Relaxed structures: GeTe

Films of GeTe with (100) faces were cut to different thicknesses. Each has the bulk's composition, and bare surfaces. The in-plane lattice was held at the bulk's, and all atoms relaxed.

The (100) surface of GeTe (Fm-3m), 6.0 Å film, relaxed in LDA (GPAW):
4
Lattice="4.1351 0 0 0 4.1307 0 0 0 15.9922" pbc="T T F"
Te 1.034 1.016 6.478
Ge 3.101 3.229 6.836
Ge 1.034 1.163 9.156
Te 3.101 3.082 9.514

The (100) surface of GeTe (Fm-3m), 12.0 Å film, relaxed in LDA (GPAW):
8
Lattice="4.1351 0 0 0 4.1307 0 0 0 21.9843" pbc="T T F"
Te 1.034 1.056 6.553
Ge 3.101 3.249 6.841
Ge 1.034 1.144 9.303
Te 3.101 3.12 9.557
Te 1.034 1.011 12.427
Ge 3.101 2.987 12.682
Ge 1.034 0.882 15.143
Te 3.101 3.075 15.431

The (100) surface of GeTe (Fm-3m), 18.0 Å film, relaxed in LDA (GPAW) (doubtful: the cells may differ in a second way, such as a distortion that only some of them made, so their differences needn't come from the stated change):
12
Lattice="4.1351 0 0 0 4.1307 0 0 0 27.9764" pbc="T T F"
Te 1.034 0.946 6.654
Ge 3.101 3.214 6.891
Ge 1.034 1.106 9.432
Te 3.101 3.022 9.616
Te 1.034 0.984 12.5
Ge 3.101 3.234 12.642
Ge 1.034 1.169 15.335
Te 3.101 3.049 15.477
Te 1.034 0.957 18.36
Ge 3.101 3.172 18.544
Ge 1.034 1.149 21.085
Te 3.101 3.011 21.323
